Relaxed structures: CsCdF3

Biaxial strain was applied to CsCdF3 in the (001) plane. Positive strain is tensile. Indices refer to the conventional cell of the ordered crystal (Pm-3m). The atoms and the rest of the lattice relaxed, so that the only stress is the imposed one.

CsCdF3 (Pm-3m), -2% biaxial strain in the (001) plane, relaxed in PBEsol (GPAW):
{"group": "P4/mmm", "cell": {"a": 4.368, "c": 4.525}, "sites": [["Cd", "1d", 0.5, 0.5, 0.5], ["Cs", "1a", 0, 0, 0], ["F", "1c", 0.5, 0.5, 0], ["F", "2e", 0, 0.5, 0.5]]}

CsCdF3 (Pm-3m), -1% biaxial strain in the (001) plane, relaxed in PBEsol (GPAW):
{"group": "P4/mmm", "cell": {"a": 4.413, "c": 4.49}, "sites": [["Cd", "1d", 0.5, 0.5, 0.5], ["Cs", "1a", 0, 0, 0], ["F", "1c", 0.5, 0.5, 0], ["F", "2e", 0, 0.5, 0.5]]}

CsCdF3 (Pm-3m), +1% biaxial strain in the (001) plane, relaxed in PBEsol (GPAW):
{"group": "P4/mmm", "cell": {"a": 4.502, "c": 4.427}, "sites": [["Cd", "1d", 0.5, 0.5, 0.5], ["Cs", "1a", 0, 0, 0], ["F", "1c", 0.5, 0.5, 0], ["F", "2e", 0, 0.5, 0.5]]}

CsCdF3 (Pm-3m), +2% biaxial strain in the (001) plane, relaxed in PBEsol (GPAW):
{"group": "P4/mmm", "cell": {"a": 4.546, "c": 4.399}, "sites": [["Cd", "1d", 0.5, 0.5, 0.5], ["Cs", "1a", 0, 0, 0], ["F", "1c", 0.5, 0.5, 0], ["F", "2e", 0, 0.5, 0.5]]}

CsCdF3 (Pm-3m), +2% biaxial strain in the (001) plane, other dimensions held, relaxed in PBEsol (GPAW):
{"group": "P4/mmm", "cell": {"a": 4.546, "c": 4.457}, "sites": [["Cd", "1d", 0.5, 0.5, 0.5], ["Cs", "1a", 0, 0, 0], ["F", "1c", 0.5, 0.5, 0], ["F", "2e", 0, 0.5, 0.5]]}
